Computed properties of TaNb2MoW2 (C2/m)

TaNb2MoW2 was derived from TaNb2Mo3 (P2/m; itself made from Nb by substitution) by replacing 66.7% of the Mo by W in an ordered pattern.

Method
Structure relaxed by r2SCAN in the program VASP. Relaxed separately: PBEsol (VASP) and the machine-learned potential PET-MAD-S 1.6.

Computing times, on virtual CPUs of a shared Intel Xeon server
Method | k-points | One run
r2SCAN (VASP) | 8×8×4 | not given
r2SCAN (GPAW) | 8×8×4 | 9.9 min on 8 CPUs
PBEsol (VASP) | 8×8×4 | not given
MS-B86bl (VASP) | 8×8×4 | not given
PET-MAD-S 1.6 | n/a | under 1 s on 1 CPU
One run is the wall time to compute the 12-atom cell from scratch, at fixed geometry with those k-points, plus any analysis of its bands, orbitals and charges, which differs between methods.

The density of states is a broadened average over interpolated bands, and can be 20% or more from the value at the Fermi level itself.

Structure
The crystal is monoclinic (C2/m). Its primitive cell in fractional coordinates:
a, b, c = 5.327, 5.327, 8.39 Å; α, β, γ = 80.18°, 80.18°, 116.76°
Nb 0.6651 0.1629 0.8334
Nb 0.1629 0.6651 0.8334
Nb 0.8349 0.3371 0.1666
Nb 0.3371 0.8349 0.1666
W 0.3352 0.3352 0.6664
W 0.0009 0.0009 0.0005
W 0.4991 0.4991 0.9995
W 0.1648 0.1648 0.3336
Mo 0.8354 0.8354 0.667
Mo 0.6646 0.6646 0.333
Ta 0.9978 0.5022 0.5
Ta 0.5022 0.9978 0.5

Stability
At 0 K, PET-MAD-S 1.6 finds no imaginary vibration in a supercell of 48 atoms.

Properties
Method | Formation energy (eV/atom) | Volume per atom (Å³) | Bulk modulus (GPa) | Density of states within 0.4 eV of E_F (states/eV per atom)
r2SCAN | −0.067 | 16.75 | n/a | 0.71
PBEsol | −0.075 | 16.39 | n/a | 0.70
PET-MAD-S 1.6 | −0.052 | 16.84 | 172 | n/a

It has no band gap in r2SCAN.